Relaxed structures: ScAlN2

In ScAlN2, every Sc atom was replaced by Ti or Ga. Each began in the structure of ScAlN2, and the atoms and the lattice relaxed within its symmetry.

ScAlN2 (P4/nmm), relaxed in PBEsol (Quantum ESPRESSO):
{"group": "P4/nmm", "origin": 2, "cell": {"a": 3.063, "c": 8.419}, "sites": [["Al", "2c", 0.25, 0.25, 0.6183], ["N", "2c", 0.25, 0.25, 0.388], ["N", "2c", 0.25, 0.25, 0.8626], ["Sc", "2c", 0.25, 0.25, 0.1355]]}

ScAlN2 (P4/nmm), relaxed in TPSS (VASP):
{"group": "P4/nmm", "origin": 2, "cell": {"a": 3.093, "c": 8.461}, "sites": [["Al", "2c", 0.25, 0.25, 0.6177], ["N", "2c", 0.25, 0.25, 0.3891], ["N", "2c", 0.25, 0.25, 0.8614], ["Sc", "2c", 0.25, 0.25, 0.1359]]}

TiAlN2 (P4/nmm), relaxed in PBEsol (Quantum ESPRESSO):
{"group": "P4/nmm", "origin": 2, "cell": {"a": 2.91, "c": 8.371}, "sites": [["Al", "2c", 0.25, 0.25, 0.6203], ["N", "2c", 0.25, 0.25, 0.3804], ["N", "2c", 0.25, 0.25, 0.8636], ["Ti", "2c", 0.25, 0.25, 0.1196]]}

TiAlN2 (P4/nmm), relaxed in TPSS (VASP):
{"group": "P4/nmm", "origin": 2, "cell": {"a": 2.932, "c": 8.417}, "sites": [["Al", "2c", 0.25, 0.25, 0.6197], ["N", "2c", 0.25, 0.25, 0.3813], ["N", "2c", 0.25, 0.25, 0.8617], ["Ti", "2c", 0.25, 0.25, 0.1197]]}

GaAlN2 (P4/nmm), relaxed in PBEsol (Quantum ESPRESSO):
{"group": "P4/nmm", "origin": 2, "cell": {"a": 2.925, "c": 8.3}, "sites": [["Al", "2c", 0.25, 0.25, 0.6217], ["Ga", "2c", 0.25, 0.25, 0.1282], ["N", "2c", 0.25, 0.25, 0.3802], ["N", "2c", 0.25, 0.25, 0.8691]]}

GaAlN2 (P4/nmm), relaxed in TPSS (VASP):
{"group": "P4/nmm", "origin": 2, "cell": {"a": 2.938, "c": 8.342}, "sites": [["Al", "2c", 0.25, 0.25, 0.6216], ["Ga", "2c", 0.25, 0.25, 0.1281], ["N", "2c", 0.25, 0.25, 0.3806], ["N", "2c", 0.25, 0.25, 0.8684]]}

GaAlN2 (P4/nmm), held on the lattice of ScAlN2, relaxed in PBEsol (Quantum ESPRESSO):
{"group": "P4/nmm", "origin": 2, "cell": {"a": 3.063, "c": 8.418}, "sites": [["Al", "2c", 0.25, 0.25, 0.6217], ["Ga", "2c", 0.25, 0.25, 0.1283], ["N", "2c", 0.25, 0.25, 0.3804], ["N", "2c", 0.25, 0.25, 0.8689]]}

GaAlN2 (P4/nmm), held on the lattice of ScAlN2, relaxed in TPSS (VASP):
{"group": "P4/nmm", "origin": 2, "cell": {"a": 3.093, "c": 8.46}, "sites": [["Al", "2c", 0.25, 0.25, 0.6215], ["Ga", "2c", 0.25, 0.25, 0.1284], ["N", "2c", 0.25, 0.25, 0.381], ["N", "2c", 0.25, 0.25, 0.8678]]}
